Relaxed structures: BaMg2Pd

In BaMg2Pd, every Mg atom was replaced by Li, Ag or Cd. Each began in the structure of BaMg2Pd, and the atoms and the lattice relaxed within its symmetry.

BaMg2Pd (Cmcm), relaxed in PBEsol (VASP):
{"group": "Cmcm", "cell": {"a": 4.458, "b": 11.501, "c": 8.144}, "sites": [["Ba", "4c", 0, 0.0529, 0.75], ["Mg", "8f", 0, 0.3306, 0.56], ["Pd", "4c", 0, 0.222, 0.25]]}

BaLi2Pd (Cmcm), relaxed in PBEsol (VASP):
{"group": "Cmcm", "cell": {"a": 4.288, "b": 11.23, "c": 8.086}, "sites": [["Ba", "4c", 0, 0.0527, 0.75], ["Li", "8f", 0, 0.3186, 0.5646], ["Pd", "4c", 0, 0.2308, 0.25]]}

BaAg2Pd (Cmcm), relaxed in PBEsol (VASP):
{"group": "Cmcm", "cell": {"a": 4.467, "b": 10.811, "c": 7.881}, "sites": [["Ag", "8f", 0, 0.3291, 0.5633], ["Ba", "4c", 0, 0.0547, 0.75], ["Pd", "4c", 0, 0.2247, 0.25]]}

BaCd2Pd (Cmcm), relaxed in PBEsol (VASP):
{"group": "Cmcm", "cell": {"a": 4.485, "b": 10.995, "c": 8.141}, "sites": [["Ba", "4c", 0, 0.0589, 0.75], ["Cd", "8f", 0, 0.3423, 0.5563], ["Pd", "4c", 0, 0.2191, 0.25]]}

BaCd2Pd (Cmcm), held on the lattice of BaMg2Pd, relaxed in r2SCAN (VASP):
{"group": "Cmcm", "cell": {"a": 4.496, "b": 11.872, "c": 8.189}, "sites": [["Ba", "4c", 0, 0.0537, 0.75], ["Cd", "8f", 0, 0.3328, 0.5578], ["Pd", "4c", 0, 0.2207, 0.25]]}

BaCd2Pd (Cmcm), held on the lattice of BaMg2Pd, relaxed in PBEsol (VASP):
{"group": "Cmcm", "cell": {"a": 4.458, "b": 11.501, "c": 8.144}, "sites": [["Ba", "4c", 0, 0.0558, 0.75], ["Cd", "8f", 0, 0.3358, 0.5574], ["Pd", "4c", 0, 0.2204, 0.25]]}
